Relaxed structures: Al2PBi

Biaxial strain was applied to Al2PBi in the (0001) plane. Positive strain is tensile. The atoms and the rest of the lattice relaxed, so that the only stress is the imposed one.

Al2PBi (R-3m), -2.4% biaxial strain in the (0001) plane, relaxed in PBEsol:
{"group": "R-3m", "cell": {"a": 3.602, "c": 21.391}, "sites": [["Al", "6c", 0, 0, 0.2311], ["Bi", "3a", 0, 0, 0], ["P", "3b", 0, 0, 0.5]]}

Al2PBi (R-3m), -1.2% biaxial strain in the (0001) plane, relaxed in PBEsol:
{"group": "R-3m", "cell": {"a": 3.646, "c": 21.126}, "sites": [["Al", "6c", 0, 0, 0.2313], ["Bi", "3a", 0, 0, 0], ["P", "3b", 0, 0, 0.5]]}

Al2PBi (R-3m), +1.2% biaxial strain in the (0001) plane, relaxed in PBEsol:
{"group": "R-3m", "cell": {"a": 3.735, "c": 20.569}, "sites": [["Al", "6c", 0, 0, 0.2319], ["Bi", "3a", 0, 0, 0], ["P", "3b", 0, 0, 0.5]]}

Al2PBi (R-3m), +2.4% biaxial strain in the (0001) plane, relaxed in PBEsol:
{"group": "R-3m", "cell": {"a": 3.779, "c": 20.309}, "sites": [["Al", "6c", 0, 0, 0.2321], ["Bi", "3a", 0, 0, 0], ["P", "3b", 0, 0, 0.5]]}

Al2PBi (R-3m), +2.4% biaxial strain in the (0001) plane, other dimensions held, relaxed in PBEsol:
{"group": "R-3m", "cell": {"a": 3.779, "c": 20.828}, "sites": [["Al", "6c", 0, 0, 0.2314], ["Bi", "3a", 0, 0, 0], ["P", "3b", 0, 0, 0.5]]}
